Relaxed structures: TlInP2

In TlInP2, every In atom was replaced by Al, Ga or Au. Each began in the structure of TlInP2, and the atoms and the lattice relaxed within its symmetry.

TlInP2 (R3m), relaxed in PBEsol (VASP):
{"group": "R3m", "cell": {"a": 4.203, "c": 20.583}, "sites": [["In", "3a", 0, 0, 0.0003], ["P", "3a", 0, 0, 0.3734], ["P", "3a", 0, 0, 0.8766], ["Tl", "3a", 0, 0, 0.4998]]}

TlInP2 (R3m), relaxed in r2SCAN (VASP):
{"group": "R3m", "cell": {"a": 4.223, "c": 20.682}, "sites": [["In", "3a", 0, 0, 0.9997], ["P", "3a", 0, 0, 0.1233], ["P", "3a", 0, 0, 0.6267], ["Tl", "3a", 0, 0, 0.5003]]}

TlInP2 (R3m), relaxed in PBE+D4 (CP2K):
{"group": "R3m", "cell": {"a": 4.23, "c": 20.716}, "sites": [["In", "3a", 0, 0, 0.9997], ["P", "3a", 0, 0, 0.1233], ["P", "3a", 0, 0, 0.6268], ["Tl", "3a", 0, 0, 0.5003]]}

TlAlP2 (R3m), relaxed in PBEsol (VASP):
{"group": "R3m", "cell": {"a": 4.05, "c": 19.852}, "sites": [["Al", "3a", 0, 0, 0.9993], ["P", "3a", 0, 0, 0.1178], ["P", "3a", 0, 0, 0.6318], ["Tl", "3a", 0, 0, 0.5011]]}

TlAlP2 (R3m), relaxed in PBE+D4 (CP2K):
{"group": "R3m", "cell": {"a": 4.054, "c": 19.936}, "sites": [["Al", "3a", 0, 0, 0.0006], ["P", "3a", 0, 0, 0.3677], ["P", "3a", 0, 0, 0.8831], ["Tl", "3a", 0, 0, 0.4986]]}

TlGaP2 (R3m), relaxed in PBE+D4 (CP2K):
{"group": "R3m", "cell": {"a": 4.056, "c": 20.023}, "sites": [["Ga", "3a", 0, 0, 0.0001], ["P", "3a", 0, 0, 0.3687], ["P", "3a", 0, 0, 0.8826], ["Tl", "3a", 0, 0, 0.4986]]}

TlAuP2 (R3m), relaxed in r2SCAN (VASP):
{"group": "R3m", "cell": {"a": 4.069, "c": 20.093}, "sites": [["Au", "3a", 0, 0, 0.9972], ["P", "3a", 0, 0, 0.1165], ["P", "3a", 0, 0, 0.6332], ["Tl", "3a", 0, 0, 0.5031]]}

TlAuP2 (R3m), relaxed in PBE+D4 (CP2K):
{"group": "R3m", "cell": {"a": 4.061, "c": 20.143}, "sites": [["Au", "3a", 0, 0, 0.997], ["P", "3a", 0, 0, 0.1155], ["P", "3a", 0, 0, 0.6337], ["Tl", "3a", 0, 0, 0.5038]]}

TlGaP2 (R3m), held on the lattice of TlInP2, relaxed in PBEsol (VASP):
{"group": "R3m", "cell": {"a": 4.204, "c": 20.58}, "sites": [["Ga", "3a", 0, 0, 0.9993], ["P", "3a", 0, 0, 0.369], ["P", "3a", 0, 0, 0.8819], ["Tl", "3a", 0, 0, 0.4998]]}

TlGaP2 (R3m), held on the lattice of TlInP2, relaxed in PBE+D4 (CP2K):
{"group": "R3m", "cell": {"a": 4.23, "c": 20.714}, "sites": [["Ga", "3a", 0, 0, 0.9995], ["P", "3a", 0, 0, 0.3688], ["P", "3a", 0, 0, 0.8821], ["Tl", "3a", 0, 0, 0.4996]]}
